Cubic Ni2CuAl from first principles

This crystal was built from Ni2CuAl (P4/mmm) by relaxing it anew from a structure of space group Fm-3m.

How was it computed?
Our DFT code relaxed the cell in r2SCAN, with our DFT code's soft PAW datasets, plane waves to 500 eV, Gaussian smearing of 0.1 eV. A copy was also relaxed with PBEsol (our DFT code).

Computing times, on virtual CPUs of a shared AMD EPYC server
Method | k-points | One run
r2SCAN (our DFT code) | 11×11×11 | 25 s on 1 CPU
PBEsol (our DFT code) | 11×11×11 | 13 s on 1 CPU
MS-B86bl (VASP) | 11×11×11 | not given
r2SCAN+rVV10 (our DFT code) | 11×11×11 | 16 s on 1 CPU
HSE06 (our DFT code) | 9×9×9 | 46 s on 4 CPUs
RPA@r2SCAN (VASP) | n/a | not given
One run is the wall time to compute the 4-atom cell from scratch, at fixed geometry with those k-points, plus any analysis of its bands, orbitals and charges, which differs between methods. The RPA's time for a cell covers about twenty starts of its program, on the primitive cell and several k-meshes, which count as one run.

A machine-learned potential finds that this structure, once disturbed, distorts and gains at least 22 meV per atom. The properties listed below are for a state with no moment on Ni. The plasma energy is the unscreened one, from the bands' slopes on the Fermi surface, which was sampled on a fine grid of its own, and not on the k-mesh. It is not the plasmon's energy, which is shifted by transitions between bands. Among metals that have been measured, Drude fits to optical data mostly come within 10% of such values for simple and noble metals. They are up to about 40% lower for transition metals and their compounds, and lower still for strongly correlated ones. The product ρλ of resistivity and mean free path follows from the Fermi surface alone, which was sampled on a fine grid of its own, and not on the k-mesh. It assumes one mean free path λ for all electrons, and gives neither ρ nor λ by itself. The smaller it is, the less resistivity a thin film's or wire's surfaces add. As a guide to real films it is rough: among metals that have been measured, fits to resistivity against thickness match it for some, and are larger for most, at times tenfold.

Where are the atoms?
The crystal is cubic (Fm-3m). Its primitive cell in extended XYZ format, in Å:
4
Lattice="0 2.8232 2.8232 2.8232 0 2.8232 2.8232 2.8232 0" pbc="T T T"
Al 2.823 2.823 2.823
Ni 1.412 1.412 1.412
Ni 4.235 4.235 4.235
Cu 0 0 0

What does the calculation predict?
Property | r2SCAN | PBEsol
Formation energy (eV/atom) | −0.363 | −0.380
Volume per atom (Å³) | 11.25 | 11.20
Drude plasma energy (mean over directions), in eV | 6.31 | 6.26
Resistivity times mean free path, ρλ (mean over directions), in 10⁻¹⁶ Ω m² | 7.2 | 7.1

It has no band gap in r2SCAN, and the states at the Fermi level are mainly Ni d. It has none in HSE06 either. The force field EAM disagrees on the volume per atom, giving 12.69 Å³.

What has been measured?
The measured formation enthalpy is −0.4032 eV/atom (Yin et al., 2016; on samples of about this composition whose sites are disordered; it is an enthalpy at finite temperature), while r2SCAN gives −0.363 eV/atom.

What is known of its stability?
At 0 K, PBEsol finds it unstable against strain. In r2SCAN another structure, of space group P4/mmm, lies 25 meV/atom lower. The RPA's numerical error is about 5 meV per atom in a crystal with a clear gap and 15 in one without, or at times three times that, so it doesn't resolve smaller differences. Its formation energies count from magnetic elements whose own energies can be 0.1 to 0.2 eV per atom off. In RPA@r2SCAN (VASP), at the r2SCAN geometry, this crystal's formation energy from the elements is −0.340 eV/atom, and another structure, of space group P4/mmm, lies 14 meV/atom lower.